Computed properties of USb (P63/mmc)

USb was built from USb (Fm-3m) by relaxing it anew from the wurtzite structure.

How was it computed?
We optimised the atoms and lattice with plane-wave PBEsol in our DFT code, keeping the symmetry. We then ran PBEsol+SOC (VASP) on the result.

Computing times, on virtual CPUs of a shared AMD EPYC server
Method | k-points | One run
PBEsol (our DFT code) | 9×9×5 | 50 s on 1 CPU
PBEsol+SOC (VASP) | 9×9×5 | not given
r2SCAN (VASP) | 9×9×5 | not given
MS0 (VASP) | 9×9×5 | not given
HSE06 (our DFT code) | 7×7×4 | 94 s on 8 CPUs
One run is the wall time to compute the 4-atom cell from scratch, at fixed geometry with those k-points, plus any analysis of its bands, orbitals and charges, which differs between methods.

The cell relaxed into a higher symmetry, space group 194. The cell's proportions changed by 39% as it relaxed. A machine-learned potential finds that this structure, once disturbed, distorts and gains at least 98 meV per atom. In compounds of U, Np and Pu the orbital moment opposes the spin and is usually the larger, so a spin moment doesn't compare with a measured moment. Several 5f metals to which DFT gives moments, such as δ-Pu and UAl2, really have no magnetic order. Spin-orbit coupling is strong in a 5f shell, and a method leaves it out unless its name or settings say otherwise. Spin-orbit coupling splits 5f bands by about 1 eV, so the gaps, masses and densities of states of a method without it are rough. PBEsol: Without a Hubbard U, the 5f levels lie too near the Fermi level, and PBEsol's volumes for magnetic 5f compounds are typically 4 to 5% below the measured ones. PBEsol+SOC: Without a Hubbard U, the 5f levels lie too near the Fermi level. The density of states is a broadened average over interpolated bands, and can be 20% or more from the value at the Fermi level itself. Bulk USb (wurtzite) was computed with parallel spins. At its relaxed geometry under PBEsol, the lower of two antiparallel starts ends about 40 meV per magnetic atom higher, and no other order was tried.

Where are the atoms?
The crystal is hexagonal, P63/mmc (No. 194), with a = 5.227 Å, c = 6.110 Å. Its sites are U 2d (2/3, 1/3, 1/4); Sb 2c (1/3, 2/3, 1/4).

What does the calculation predict?
Method | Formation energy (eV/atom) | Spin moment per atom (μB) | Volume per atom (Å³) | Density of states at E_F (states/eV per atom)
PBEsol | 0.532 | 1.46 | 36.14 | 3.53
PBEsol+SOC | n/a | 1.25 | n/a | 3.71

It has no band gap in PBEsol, and the states at the Fermi level are mainly U f. The hybrid HSE06 in our DFT code disagrees on the formation energy, giving −0.737 eV/atom. r2SCAN in the program VASP disagrees on the formation energy, giving −0.389 eV/atom.

What has been measured?
A sample of this composition has been made, with a cell that fits Fm-3m (quoted by Beaudry et al., 1960).

What is known of its stability?
At 0 K, PBEsol in the program VASP finds almost no stiffness against one strain. In PBEsol another structure, of space group Pm-3m, lies 594 meV/atom lower.